Relaxed structures: FeCoB2

A uniaxial stress strained FeCoB2 along [100]. Positive strain is tensile. The atoms and the rest of the lattice relaxed, so that the only stress is the imposed one.

FeCoB2 (I-4m2), -1% uniaxial strain along [100], spin-polarized, relaxed in PBEsol (VASP):
{"group": "Imm2", "cell": {"a": 2.88, "b": 2.921, "c": 14.607}, "sites": [["B", "2a", 0, 0, 0.5919], ["B", "2a", 0, 0, 0.9084], ["B", "2b", 0, 0.5, 0.3355], ["B", "2b", 0, 0.5, 0.6642], ["Co", "2b", 0, 0.5, 0.1954], ["Co", "2b", 0, 0.5, 0.8045], ["Fe", "2a", 0, 0, 0.0545], ["Fe", "2a", 0, 0, 0.4456]]}

FeCoB2 (I-4m2), -0.5% uniaxial strain along [100], spin-polarized, relaxed in PBEsol (VASP):
{"group": "Imm2", "cell": {"a": 2.894, "b": 2.915, "c": 14.591}, "sites": [["B", "2a", 0, 0, 0.3356], ["B", "2a", 0, 0, 0.6642], ["B", "2b", 0, 0.5, 0.5919], ["B", "2b", 0, 0.5, 0.9082], ["Co", "2a", 0, 0, 0.1954], ["Co", "2a", 0, 0, 0.8045], ["Fe", "2b", 0, 0.5, 0.0545], ["Fe", "2b", 0, 0.5, 0.4456]]}

FeCoB2 (I-4m2), +0.5% uniaxial strain along [100], spin-polarized, relaxed in PBEsol (VASP):
{"group": "Imm2", "cell": {"a": 2.903, "b": 2.923, "c": 14.559}, "sites": [["B", "2a", 0, 0, 0.592], ["B", "2a", 0, 0, 0.9081], ["B", "2b", 0, 0.5, 0.3356], ["B", "2b", 0, 0.5, 0.6642], ["Co", "2b", 0, 0.5, 0.1954], ["Co", "2b", 0, 0.5, 0.8046], ["Fe", "2a", 0, 0, 0.0544], ["Fe", "2a", 0, 0, 0.4456]]}

FeCoB2 (I-4m2), +1% uniaxial strain along [100], spin-polarized, relaxed in PBEsol (VASP):
{"group": "Imm2", "cell": {"a": 2.897, "b": 2.938, "c": 14.545}, "sites": [["B", "2a", 0, 0, 0.3356], ["B", "2a", 0, 0, 0.6641], ["B", "2b", 0, 0.5, 0.5921], ["B", "2b", 0, 0.5, 0.9081], ["Co", "2a", 0, 0, 0.1953], ["Co", "2a", 0, 0, 0.8045], ["Fe", "2b", 0, 0.5, 0.0545], ["Fe", "2b", 0, 0.5, 0.4457]]}

FeCoB2 (I-4m2), +1% uniaxial strain along [100], other dimensions held, spin-polarized, relaxed in PBEsol (VASP):
{"group": "Imm2", "cell": {"a": 2.909, "b": 2.938, "c": 14.575}, "sites": [["B", "2a", 0, 0, 0.5923], ["B", "2a", 0, 0, 0.9079], ["B", "2b", 0, 0.5, 0.3356], ["B", "2b", 0, 0.5, 0.6642], ["Co", "2b", 0, 0.5, 0.1953], ["Co", "2b", 0, 0.5, 0.8046], ["Fe", "2a", 0, 0, 0.0544], ["Fe", "2a", 0, 0, 0.4457]]}
